Relaxed structures: TaRh3

The outermost plane of Rh on both faces of a (0001) film of TaRh3 was replaced by Co, Ni or Cu. The film has 20 atoms in its cell. They relaxed, at the in-plane lattice that an earlier step gave it.

A (0001) film of TaRh3, about 11 Å thick, relaxed in PBEsol:
20
Lattice="5.457 0 0 -2.7285 4.7259 0 0 0 21.843" pbc="T T F"
Rh 1.349 0.779 6.534
Rh 4.108 0.779 6.534
Rh 2.728 3.168 6.534
Ta 0 3.151 6.691
Ta 0 0 8.627
Rh 2.728 0.037 8.726
Rh 1.396 2.344 8.726
Rh 4.061 2.344 8.726
Rh 1.364 0.788 10.921
Rh 4.093 0.788 10.921
Ta 0 3.151 10.921
Rh 2.728 3.151 10.921
Rh 0 1.538 13.117
Rh -1.396 3.957 13.117
Rh 1.396 3.957 13.117
Ta 2.728 1.575 13.216
Ta 0 3.151 15.152
Rh 1.379 0.796 15.309
Rh 4.078 0.796 15.309
Rh 2.728 3.133 15.309

A (0001) film of TaRh3, about 11 Å thick, relaxed in r2SCAN:
20
Lattice="5.457 0 0 -2.7285 4.7259 0 0 0 21.843" pbc="T T F"
Rh 1.35 0.779 6.496
Rh 4.107 0.779 6.496
Rh 2.728 3.167 6.496
Ta 0 3.151 6.673
Ta 0 0 8.6
Rh 2.728 0.037 8.712
Rh 1.396 2.344 8.712
Rh 4.061 2.344 8.712
Rh 1.364 0.788 10.921
Rh 4.093 0.788 10.921
Ta 0 3.151 10.921
Rh 2.728 3.151 10.921
Rh 0 1.538 13.131
Rh -1.396 3.957 13.131
Rh 1.396 3.957 13.131
Ta 2.728 1.575 13.243
Ta 0 3.151 15.17
Rh 1.379 0.796 15.347
Rh 4.078 0.796 15.347
Rh 2.728 3.134 15.347

A (0001) film of TaRh3, about 11 Å thick, with Co for the outermost Rh, spin-polarized, relaxed in PBEsol:
20
Lattice="5.457 0 0 -2.7285 4.7259 0 0 0 21.7754" pbc="T T F"
Co 1.298 0.75 6.615
Co 4.158 0.75 6.615
Co 2.728 3.226 6.615
Ta 0 3.151 6.699
Ta 0 0 8.638
Rh 2.728 0.03 8.653
Rh 1.391 2.348 8.653
Rh 4.066 2.348 8.653
Rh 1.364 0.788 10.888
Rh 4.093 0.788 10.888
Ta 0 3.151 10.888
Rh 2.728 3.151 10.888
Rh 0 1.545 13.123
Ta 2.728 1.575 13.138
Rh -1.391 3.953 13.123
Rh 1.391 3.953 13.123
Ta 0 3.151 15.076
Co 1.43 0.826 15.161
Co 4.027 0.826 15.161
Co 2.728 3.075 15.161

A (0001) film of TaRh3, about 11 Å thick, with Co for the outermost Rh, spin-polarized, relaxed in r2SCAN:
20
Lattice="5.457 0 0 -2.7285 4.7259 0 0 0 21.7754" pbc="T T F"
Co 1.325 0.765 6.536
Co 4.132 0.765 6.536
Co 2.728 3.196 6.536
Ta 0 3.151 6.678
Ta 0 0 8.618
Rh 2.728 0.032 8.637
Rh 1.392 2.347 8.637
Rh 4.065 2.347 8.637
Rh 1.364 0.788 10.888
Rh 4.093 0.788 10.888
Ta 0 3.151 10.888
Rh 2.728 3.151 10.888
Rh 0 1.544 13.138
Rh -1.392 3.954 13.138
Rh 1.392 3.954 13.138
Ta 2.728 1.575 13.158
Ta 0 3.151 15.097
Co 1.403 0.81 15.239
Co 4.054 0.81 15.239
Co 2.728 3.105 15.239

A (0001) film of TaRh3, about 11 Å thick, with Ni for the outermost Rh, relaxed in PBEsol:
20
Lattice="5.457 0 0 -2.7285 4.7259 0 0 0 21.7754" pbc="T T F"
Ni 1.25 0.722 6.623
Ni 4.207 0.722 6.623
Ni 2.728 3.283 6.623
Ta 0 3.151 6.722
Ta 0 0 8.651
Rh 2.728 0.041 8.658
Rh 1.4 2.342 8.658
Rh 4.057 2.342 8.658
Rh 1.364 0.788 10.888
Rh 4.093 0.788 10.888
Ta 0 3.151 10.888
Rh 2.728 3.151 10.888
Rh 0 1.534 13.117
Ta 2.728 1.575 13.125
Rh -1.4 3.959 13.117
Rh 1.4 3.959 13.117
Ta 0 3.151 15.053
Ni 1.479 0.854 15.153
Ni 3.978 0.854 15.153
Ni 2.728 3.018 15.153

A (0001) film of TaRh3, about 11 Å thick, with Ni for the outermost Rh, relaxed in r2SCAN:
20
Lattice="5.457 0 0 -2.7285 4.7259 0 0 0 21.7754" pbc="T T F"
Ni 1.245 0.719 6.594
Ni 4.212 0.719 6.594
Ni 2.728 3.288 6.594
Ta 0 3.151 6.697
Ta 0 0 8.632
Rh 2.728 0.04 8.639
Rh 1.399 2.343 8.639
Rh 4.058 2.343 8.639
Rh 1.364 0.788 10.888
Rh 4.093 0.788 10.888
Ta 0 3.151 10.888
Rh 2.728 3.151 10.888
Rh 0 1.535 13.137
Ta 2.728 1.575 13.144
Rh -1.399 3.958 13.137
Rh 1.399 3.958 13.137
Ta 0 3.151 15.078
Ni 1.483 0.856 15.182
Ni 3.974 0.856 15.182
Ni 2.728 3.013 15.182

A (0001) film of TaRh3, about 11 Å thick, with Cu for the outermost Rh, relaxed in PBEsol:
20
Lattice="5.457 0 0 -2.7285 4.7259 0 0 0 21.7754" pbc="T T F"
Cu 1.329 0.767 6.527
Cu 4.128 0.767 6.527
Cu 2.728 3.191 6.527
Ta 0 3.151 6.744
Rh 2.728 0.036 8.624
Rh 1.396 2.345 8.624
Rh 4.061 2.345 8.624
Ta 0 0 8.739
Rh 1.364 0.788 10.888
Rh 4.093 0.788 10.888
Ta 0 3.151 10.888
Rh 2.728 3.151 10.888
Ta 2.728 1.575 13.036
Rh 0 1.539 13.152
Rh -1.396 3.956 13.152
Rh 1.396 3.956 13.152
Ta 0 3.151 15.031
Cu 1.4 0.808 15.248
Cu 4.057 0.808 15.248
Cu 2.728 3.11 15.248

A (0001) film of TaRh3, about 11 Å thick, with Cu for the outermost Rh, relaxed in r2SCAN:
20
Lattice="5.457 0 0 -2.7285 4.7259 0 0 0 21.7754" pbc="T T F"
Cu 1.321 0.763 6.491
Cu 4.135 0.763 6.491
Cu 2.728 3.2 6.491
Ta 0 3.151 6.721
Rh 2.728 0.037 8.599
Rh 1.396 2.345 8.599
Rh 4.061 2.345 8.599
Ta 0 0 8.736
Rh 1.364 0.788 10.888
Rh 4.093 0.788 10.888
Ta 0 3.151 10.888
Rh 2.728 3.151 10.888
Ta 2.728 1.575 13.039
Rh 0 1.538 13.176
Rh -1.396 3.957 13.176
Rh 1.396 3.957 13.176
Ta 0 3.151 15.054
Cu 1.407 0.812 15.285
Cu 4.05 0.812 15.285
Cu 2.728 3.101 15.285
